Ge3Sn8C3 (Cm)

This crystal was modelled from Ge3Si8C3 (Cm; itself made from Si by substitution) by replacing Si by Sn.

Method
Structure relaxed by PBE in the program VASP.

Computing times, on virtual CPUs of a shared server
Method | k-points | One run
PBE (VASP) | 8×8×4 | 4.1 min on 16 CPUs
One run is the wall time to compute the 14-atom cell from scratch, at fixed geometry with those k-points, plus any analysis of its bands, orbitals and charges, which differs between methods.

A machine-learned potential finds that this structure, once disturbed, distorts and gains at least 216 meV per atom. The formation energy's elemental references include diamond-cubic C.

Structure
The crystal is monoclinic (Cm). Its primitive cell in POSCAR format:
Ge3Sn8C3
1.0
0 -4.0162 0
-9.1391 2.0081 -0.0065
3.8446 0 -9.2484
C Sn Ge
3 8 3
Direct
0.5867 0.1734 0.2067
0.2661 0.5323 0.6295
0.7274 0.4548 0.637
0.4562 0.9124 0.0879
0.8422 0.6843 0.0728
0.1424 0.2849 0.1755
0.8374 0.6748 0.352
0.6107 0.2213 0.4464
0.0053 0.0106 0.4653
0.9973 0.9945 0.7382
0.3948 0.7896 0.7763
0.7105 0.421 0.8252
0.1519 0.3038 0.9045
0.2712 0.5425 0.4327

Properties
Property | PBE
Formation energy (eV/atom) | 0.713
Volume per atom (Å³) | 24.25

It has no band gap in PBE. The machine-learned potential MACE-MPA-0 has no result, as its cell changes shape by over a third as it relaxes.

Stability
In PBE it is unstable against its elements.